Relaxed structures: HfTiSi2

The amount of Sc in strained HfTiSi2 was varied, by putting it in place of one Hf atom in cells of 32 and 16 atoms. In each cell the atoms and the lattice normal to the strained plane relaxed.

HfTiSi2 (P21/m), under -0.8% of biaxial strain in the (001) plane (on the ordered crystal's own axes), relaxed in PBEsol (VASP):
{"group": "P2_1/m", "cell": {"a": 5.057, "b": 3.655, "c": 6.721, "beta": 90.99}, "sites": [["Hf", "2e", 0.1293, 0.75, 0.1783], ["Si", "2e", 0.151, 0.25, 0.4642], ["Si", "2e", 0.3613, 0.25, 0.9506], ["Ti", "2e", 0.3733, 0.75, 0.6777]]}

Sc substituting for Hf in HfTiSi2 (P21/m), under -0.8% of biaxial strain in the (001) plane (on the ordered crystal's own axes), 12.5% Sc, relaxed in PBEsol (VASP):
32
Lattice="-4.9374 0 -6.7358 5.177 0 -6.7379 5.0572 -7.3106 -0.001" pbc="T T T"
Si 3.471 -4.575 -13.152
Hf 0.876 -0.915 -12.261
Ti 3.366 -6.397 -11.304
Ti 3.365 -2.741 -11.307
Si 6.011 -6.397 -10.343
Si 0.945 -2.744 -10.346
Si 4.467 -4.57 -9.868
Si -0.59 -0.913 -9.867
Ti 2.051 -4.566 -8.909
Ti 2.041 -0.922 -8.907
Hf 4.542 -6.397 -7.938
Hf -0.513 -2.738 -7.94
Hf 4.544 -2.745 -7.941
Si 1.945 -6.397 -7.069
Si 7.01 -6.397 -7.073
Si 1.951 -2.74 -7.063
Si 3.346 -4.571 -6.408
Si -1.712 -0.912 -6.407
Si 3.351 -0.908 -6.415
Hf 0.756 -4.568 -5.524
Hf 5.81 -4.57 -5.534
Hf 0.753 -0.913 -5.533
Ti 3.254 -6.397 -4.577
Ti 3.246 -2.742 -4.57
Si 5.888 -6.397 -3.604
Si 0.825 -2.739 -3.609
Si 4.349 -4.571 -3.126
Si -0.708 -0.912 -3.125
Ti 1.921 -4.561 -2.17
Ti 1.932 -0.917 -2.172
Sc 4.423 -6.397 -1.208
Si 1.832 -2.743 -0.326

Sc substituting for Hf in HfTiSi2 (P21/m), under -0.8% of biaxial strain in the (001) plane (on the ordered crystal's own axes), 25% Sc, relaxed in PBEsol (VASP):
16
Lattice="-5.0572 3.6553 0.0047 5.0572 3.6553 -0.0047 0.1248 -3.6553 -6.7563" pbc="T T T"
Si -1.702 -0.919 -6.432
Si 3.355 -0.909 -6.437
Hf 0.76 -0.908 -5.537
Hf 0.76 2.735 -5.537
Ti -1.811 0.914 -4.586
Ti 3.248 0.914 -4.591
Si 0.832 0.914 -3.612
Si 0.825 4.569 -3.618
Si -0.703 -0.912 -3.137
Si -0.703 2.739 -3.137
Ti -3.128 2.746 -2.176
Ti 1.929 2.737 -2.181
Sc -0.631 0.914 -1.211
Hf -0.636 4.569 -1.207
Si -3.227 4.569 -0.317
Si 1.831 4.569 -0.337
